Relaxed structures: HfTiGe2Te8

In a sheet of HfTiGe2Te8, a fraction x of the Ge atoms was replaced by Si. Every composition used one cell of 12 atoms with 2 of these sites, and the atoms and the in-plane lattice relaxed.

A sheet of HfTiGe2Te8, relaxed in PBE (VASP):
12
Lattice="3.9718 0 0 0 10.9968 0 0 0 20.4625" pbc="T T F"
Te 0 8.081 6.576
Te 0 10.538 7.85
Te 1.986 5.439 8.168
Hf 1.986 8.467 8.723
Te 1.986 2.187 9.931
Ge 0 5.008 9.97
Ge 1.986 10.557 10.639
Te 0 7.645 10.741
Ti 0 2.999 11.848
Te 0 0.022 12.418
Te 1.986 5.014 12.662
Te 1.986 2.578 13.892

A sheet of HfTiSiGeTe8, relaxed in PBE (VASP):
12
Lattice="3.9547 0 0 0 10.9135 0 0 0 20.3145" pbc="T T F"
Te 0 7.973 6.513
Te 0 10.444 7.763
Te 1.977 5.35 8.202
Hf 1.977 8.388 8.655
Te 1.977 2.169 9.824
Si 0 4.988 9.943
Ge 1.977 10.478 10.567
Te 0 7.542 10.676
Ti 0 3.019 11.732
Te 0 0.023 12.347
Te 1.977 5.033 12.526
Te 1.977 2.607 13.781

A sheet of HfTiSi2Te8, relaxed in PBE (VASP):
12
Lattice="3.9391 0 0 0 10.83 0 0 0 20.2566" pbc="T T F"
Te 0 7.967 6.512
Te 0 10.427 7.79
Te 1.97 5.314 8.173
Hf 1.97 8.365 8.661
Te 1.97 2.111 9.781
Si 0 4.95 9.914
Si 1.97 10.418 10.502
Te 0 7.486 10.677
Ti 0 2.972 11.697
Te 0 10.801 12.219
Te 1.97 4.973 12.506
Te 1.97 2.539 13.745
